Relaxed structures: YSi2

In YSi2, one Y atom in 10 was replaced by Zr, La or Hf. All runs used one cell of 30 atoms, in which the atoms and the lattice relaxed.

YSi2 (I41/amd), relaxed in MS1 (VASP):
{"group": "I4_1/amd", "origin": 2, "cell": {"a": 3.933, "c": 14.842}, "sites": [["Si", "8e", 0, 0.25, 0.2933], ["Y", "4a", 0, 0.25, 0.875]]}

YSi2 (I41/amd), relaxed in HSE06 (our DFT code):
{"group": "I4_1/amd", "origin": 2, "cell": {"a": 3.921, "c": 14.866}, "sites": [["Si", "8e", 0, 0.25, 0.2935], ["Y", "4a", 0, 0.25, 0.875]]}

Zr substituting for Y in YSi2 (I41/amd), 1 in 10, relaxed in r2SCAN (our DFT code):
{"group": "I-4", "cell": {"a": 8.753, "c": 14.822}, "sites": [["Si", "4e", 0, 0, 0.0825], ["Si", "4f", 0, 0.5, 0.1687], ["Si", "8g", 0.096, 0.2054, 0.8318], ["Si", "8g", 0.0963, 0.6944, 0.5811], ["Si", "8g", 0.1, 0.2079, 0.6705], ["Si", "8g", 0.1023, 0.7015, 0.4169], ["Y", "2b", 0, 0, 0.5], ["Y", "8g", 0.0988, 0.1978, 0.2517], ["Y", "8g", 0.1018, 0.7011, 0.0039], ["Zr", "2d", 0, 0.5, 0.75]]}

Zr substituting for Y in YSi2 (I41/amd), 1 in 10, relaxed in PBEsol (our DFT code):
{"group": "I-4", "cell": {"a": 8.647, "c": 14.833}, "sites": [["Si", "4e", 0, 0, 0.0818], ["Si", "4f", 0, 0.5, 0.1692], ["Si", "8g", 0.0958, 0.2055, 0.8314], ["Si", "8g", 0.096, 0.6944, 0.5801], ["Si", "8g", 0.1003, 0.2086, 0.671], ["Si", "8g", 0.1026, 0.7014, 0.4173], ["Y", "2b", 0, 0, 0.5], ["Y", "8g", 0.0984, 0.1977, 0.252], ["Y", "8g", 0.1018, 0.7011, 0.0042], ["Zr", "2d", 0, 0.5, 0.75]]}

Zr substituting for Y in YSi2 (I41/amd), 1 in 10, relaxed in MS1 (VASP):
{"group": "I-4", "cell": {"a": 8.688, "c": 15.078}, "sites": [["Si", "4e", 0, 0, 0.0825], ["Si", "4f", 0, 0.5, 0.1692], ["Si", "8g", 0.0954, 0.6935, 0.5803], ["Si", "8g", 0.0958, 0.2061, 0.832], ["Si", "8g", 0.0996, 0.2094, 0.6714], ["Si", "8g", 0.1036, 0.7018, 0.4161], ["Y", "2b", 0, 0, 0.5], ["Y", "8g", 0.0984, 0.1974, 0.2526], ["Y", "8g", 0.102, 0.7008, 0.0052], ["Zr", "2d", 0, 0.5, 0.75]]}

Zr substituting for Y in YSi2 (I41/amd), 1 in 10, relaxed in HSE06 (our DFT code):
{"group": "I-4", "cell": {"a": 8.677, "c": 15.01}, "sites": [["Si", "4e", 0, 0, 0.0822], ["Si", "4f", 0, 0.5, 0.169], ["Si", "8g", 0.0955, 0.6936, 0.5806], ["Si", "8g", 0.0956, 0.2058, 0.8316], ["Si", "8g", 0.1002, 0.2088, 0.6713], ["Si", "8g", 0.1031, 0.7014, 0.417], ["Y", "2b", 0, 0, 0.5], ["Y", "8g", 0.0984, 0.1977, 0.2525], ["Y", "8g", 0.1021, 0.7011, 0.0048], ["Zr", "2d", 0, 0.5, 0.75]]}

La substituting for Y in YSi2 (I41/amd), 1 in 10, relaxed in r2SCAN (our DFT code):
{"group": "I-4", "cell": {"a": 9.018, "c": 14.334}, "sites": [["La", "2a", 0, 0, 0], ["Si", "4e", 0, 0, 0.4169], ["Si", "4f", 0, 0.5, 0.1676], ["Si", "8g", 0.0992, 0.1995, 0.6672], ["Si", "8g", 0.0999, 0.696, 0.9161], ["Si", "8g", 0.1017, 0.2035, 0.8321], ["Si", "8g", 0.103, 0.6967, 0.0837], ["Y", "2d", 0, 0.5, 0.75], ["Y", "8g", 0.099, 0.1995, 0.249], ["Y", "8g", 0.1006, 0.7011, 0.4995]]}

La substituting for Y in YSi2 (I41/amd), 1 in 10, relaxed in PBEsol (our DFT code):
{"group": "I-4", "cell": {"a": 8.848, "c": 14.499}, "sites": [["La", "2a", 0, 0, 0], ["Si", "4e", 0, 0, 0.4179], ["Si", "4f", 0, 0.5, 0.1686], ["Si", "8g", 0.0988, 0.1996, 0.6686], ["Si", "8g", 0.0997, 0.6956, 0.9168], ["Si", "8g", 0.1017, 0.2029, 0.8315], ["Si", "8g", 0.1027, 0.6967, 0.0826], ["Y", "2d", 0, 0.5, 0.75], ["Y", "8g", 0.0991, 0.1996, 0.2489], ["Y", "8g", 0.1011, 0.7013, 0.4993]]}

La substituting for Y in YSi2 (I41/amd), 1 in 10, relaxed in MS1 (VASP):
{"group": "I-4", "cell": {"a": 8.998, "c": 14.311}, "sites": [["La", "2d", 0, 0.5, 0.75], ["Si", "4e", 0, 0, 0.0823], ["Si", "4f", 0, 0.5, 0.1671], ["Si", "8g", 0.0991, 0.6994, 0.4176], ["Si", "8g", 0.1003, 0.1963, 0.6664], ["Si", "8g", 0.1013, 0.7028, 0.5824], ["Si", "8g", 0.1023, 0.1972, 0.8332], ["Y", "2b", 0, 0, 0.5], ["Y", "8g", 0.0992, 0.6998, 0.999], ["Y", "8g", 0.1008, 0.2009, 0.2494]]}

La substituting for Y in YSi2 (I41/amd), 1 in 10, relaxed in HSE06 (our DFT code):
{"group": "I-4", "cell": {"a": 8.911, "c": 14.568}, "sites": [["La", "2d", 0, 0.5, 0.75], ["Si", "4e", 0, 0, 0.0816], ["Si", "4f", 0, 0.5, 0.1675], ["Si", "8g", 0.0988, 0.6994, 0.4183], ["Si", "8g", 0.0999, 0.1956, 0.6663], ["Si", "8g", 0.1017, 0.7031, 0.5816], ["Si", "8g", 0.1027, 0.1966, 0.8331], ["Y", "2b", 0, 0, 0.5], ["Y", "8g", 0.0991, 0.6996, 0.9988], ["Y", "8g", 0.1011, 0.201, 0.2492]]}

Hf substituting for Y in YSi2 (I41/amd), 1 in 10, relaxed in r2SCAN (our DFT code):
{"group": "I-4", "cell": {"a": 8.728, "c": 14.884}, "sites": [["Hf", "2d", 0, 0.5, 0.75], ["Si", "4e", 0, 0, 0.0825], ["Si", "4f", 0, 0.5, 0.169], ["Si", "8g", 0.0948, 0.207, 0.8319], ["Si", "8g", 0.0951, 0.6929, 0.5807], ["Si", "8g", 0.0999, 0.2105, 0.6713], ["Si", "8g", 0.103, 0.7021, 0.4164], ["Y", "2b", 0, 0, 0.5], ["Y", "8g", 0.0981, 0.1975, 0.252], ["Y", "8g", 0.1022, 0.7013, 0.0051]]}

Hf substituting for Y in YSi2 (I41/amd), 1 in 10, relaxed in PBEsol (our DFT code):
{"group": "I-4", "cell": {"a": 8.633, "c": 14.865}, "sites": [["Hf", "2d", 0, 0.5, 0.75], ["Si", "4e", 0, 0, 0.0818], ["Si", "4f", 0, 0.5, 0.1694], ["Si", "8g", 0.0948, 0.2069, 0.8316], ["Si", "8g", 0.0949, 0.6931, 0.5796], ["Si", "8g", 0.1003, 0.2109, 0.6716], ["Si", "8g", 0.1033, 0.7019, 0.4168], ["Y", "2b", 0, 0, 0.5], ["Y", "8g", 0.0977, 0.1974, 0.2522], ["Y", "8g", 0.1022, 0.7014, 0.0053]]}

Hf substituting for Y in YSi2 (I41/amd), 1 in 10, relaxed in MS1 (VASP):
{"group": "I-4", "cell": {"a": 8.667, "c": 15.136}, "sites": [["Hf", "2d", 0, 0.5, 0.75], ["Si", "4e", 0, 0, 0.0826], ["Si", "4f", 0, 0.5, 0.1696], ["Si", "8g", 0.0933, 0.6909, 0.5802], ["Si", "8g", 0.0939, 0.2081, 0.8324], ["Si", "8g", 0.0999, 0.2129, 0.6727], ["Si", "8g", 0.105, 0.7025, 0.4152], ["Y", "2b", 0, 0, 0.5], ["Y", "8g", 0.0973, 0.1969, 0.2534], ["Y", "8g", 0.1028, 0.7011, 0.0074]]}

Hf substituting for Y in YSi2 (I41/amd), 1 in 10, relaxed in HSE06 (our DFT code):
{"group": "I-4", "cell": {"a": 8.663, "c": 15.051}, "sites": [["Hf", "2d", 0, 0.5, 0.75], ["Si", "4e", 0, 0, 0.0821], ["Si", "4f", 0, 0.5, 0.1692], ["Si", "8g", 0.0945, 0.6925, 0.5802], ["Si", "8g", 0.0948, 0.2069, 0.8318], ["Si", "8g", 0.1002, 0.2106, 0.6719], ["Si", "8g", 0.1037, 0.7018, 0.4165], ["Y", "2b", 0, 0, 0.5], ["Y", "8g", 0.0977, 0.1974, 0.2526], ["Y", "8g", 0.1024, 0.7012, 0.0059]]}
